Relaxed structures: CuAlTe2

Films of CuAlTe2 with (110) faces were cut to different thicknesses. Each has the bulk's composition, and bare surfaces. The in-plane lattice was held at the bulk's, and all atoms relaxed.

The (110) surface of CuAlTe2 (I-42d), 10.8 Å film, relaxed in PBE (VASP):
20
Lattice="7.4337 -0.0093 0 -2.4248 7.0271 0 0 0 21.6971" pbc="T T F"
Te 0.096 2.725 6.135
Te 2.557 6.217 6.549
Cu 2.182 3.728 7.138
Al 7.145 0.503 7.335
Cu -0.986 3.176 8.434
Te 3.869 2.594 8.672
Te -1.148 5.951 8.727
Al 1.311 6.96 8.74
Te 0.082 2.557 10.755
Al 2.605 3.437 10.849
Cu -2.324 6.955 10.849
Te 2.617 6.109 10.942
Te 3.814 2.516 13.025
Al -1.147 3.516 12.957
Te -0.993 6.17 12.97
Cu 1.685 6.918 13.263
Al 6.855 0.098 14.362
Cu 2.193 3.742 14.559
Te -0.04 2.579 15.149
Te 2.463 6.041 15.562
